Relaxed structures: La2GaAlO6

In La2GaAlO6, one La atom in 8 was replaced by Y or Zr. All runs used one cell of 40 atoms, in which the atoms and the lattice relaxed.

Y substituting for La in La2GaAlO6 (I4/m), 1 in 8, relaxed in PBEsol (VASP):
{"group": "I-4", "cell": {"a": 7.599, "c": 15.407}, "sites": [["Al", "8g", 0.248, 0.7512, 0.6243], ["Ga", "8g", 0.2482, 0.2494, 0.6245], ["La", "2a", 0, 0, 0], ["La", "2c", 0, 0.5, 0.25], ["La", "2d", 0, 0.5, 0.75], ["La", "4e", 0, 0, 0.251], ["La", "4f", 0, 0.5, 0.0014], ["O", "8g", 0.0045, 0.8048, 0.6204], ["O", "8g", 0.0045, 0.2973, 0.3724], ["O", "8g", 0.0049, 0.7957, 0.1245], ["O", "8g", 0.0052, 0.2978, 0.8765], ["O", "8g", 0.2446, 0.7456, 0.7476], ["O", "8g", 0.2449, 0.2459, 0.4979], ["Y", "2b", 0, 0, 0.5]]}

Zr substituting for La in La2GaAlO6 (I4/m), 1 in 8, spin-polarized, relaxed in PBEsol (VASP):
{"group": "I-4", "cell": {"a": 7.561, "c": 15.488}, "sites": [["Al", "8g", 0.2471, 0.7525, 0.6239], ["Ga", "8g", 0.2475, 0.2487, 0.6242], ["La", "2a", 0, 0, 0], ["La", "2c", 0, 0.5, 0.25], ["La", "2d", 0, 0.5, 0.75], ["La", "4e", 0, 0, 0.2505], ["La", "4f", 0, 0.5, 0.003], ["O", "8g", 0.0043, 0.2998, 0.3695], ["O", "8g", 0.0044, 0.815, 0.6176], ["O", "8g", 0.0051, 0.7966, 0.1234], ["O", "8g", 0.0055, 0.3003, 0.8776], ["O", "8g", 0.2397, 0.2415, 0.4979], ["O", "8g", 0.241, 0.7424, 0.7475], ["Zr", "2b", 0, 0, 0.5]]}
